Relaxed structures: YLuAl2O6

In YLuAl2O6, every Lu atom was replaced by Sc or La. Each began in the structure of YLuAl2O6, and the atoms and the lattice relaxed within its symmetry.

YLuAl2O6 (P21/c), unstable to distortion according to a learned potential, relaxed in PBEsol (VASP):
{"group": "P2_1/c", "cell": {"a": 5.248, "b": 5.259, "c": 10.059, "beta": 120.99}, "sites": [["Al", "4e", 0.2809, 0.5165, 0.7515], ["Lu", "2c", 0, 0, 0.5], ["O", "4e", 0.0406, 0.1466, 0.9049], ["O", "4e", 0.2678, 0.6421, 0.9091], ["O", "4e", 0.4012, 0.1869, 0.7448], ["Y", "2b", 0.5, 0, 0]]}

YScAl2O6 (P21/c), unstable to distortion according to a learned potential, relaxed in r2SCAN (VASP):
{"group": "P2_1/c", "cell": {"a": 5.154, "b": 5.196, "c": 9.855, "beta": 119.61}, "sites": [["Al", "4e", 0.282, 0.5199, 0.7536], ["O", "4e", 0.0301, 0.1597, 0.9025], ["O", "4e", 0.2613, 0.6394, 0.9138], ["O", "4e", 0.3942, 0.1904, 0.7378], ["Sc", "2c", 0, 0, 0.5], ["Y", "2b", 0.5, 0, 0]]}

YLaAl2O6 (P21/c), unstable to distortion according to a learned potential, relaxed in PBEsol (VASP):
{"group": "P2_1/c", "cell": {"a": 5.291, "b": 5.367, "c": 10.462, "beta": 118.49}, "sites": [["Al", "4e", 0.2087, 0.5361, 0.7478], ["La", "2c", 0, 0, 0.5], ["O", "4e", 0.1003, 0.2222, 0.7683], ["O", "4e", 0.2331, 0.6297, 0.5942], ["O", "4e", 0.4877, 0.1489, 0.6017], ["Y", "2b", 0.5, 0, 0]]}

YLaAl2O6 (P21/c), held on the lattice of YLuAl2O6, relaxed in r2SCAN (VASP):
{"group": "P2_1/c", "cell": {"a": 5.227, "b": 5.261, "c": 10.165, "beta": 120.44}, "sites": [["Al", "4e", 0.2879, 0.5218, 0.7483], ["La", "2c", 0, 0, 0.5], ["O", "4e", 0.0441, 0.1216, 0.9025], ["O", "4e", 0.2885, 0.644, 0.9028], ["O", "4e", 0.4306, 0.2062, 0.7656], ["Y", "2b", 0.5, 0, 0]]}

YLaAl2O6 (P21/c), held on the lattice of YLuAl2O6, relaxed in PBEsol (VASP):
{"group": "P2_1/c", "cell": {"a": 5.248, "b": 5.259, "c": 10.06, "beta": 120.99}, "sites": [["Al", "4e", 0.2855, 0.5168, 0.7478], ["La", "2c", 0, 0, 0.5], ["O", "4e", 0.049, 0.1234, 0.9049], ["O", "4e", 0.2852, 0.6447, 0.9036], ["O", "4e", 0.4293, 0.1996, 0.7651], ["Y", "2b", 0.5, 0, 0]]}
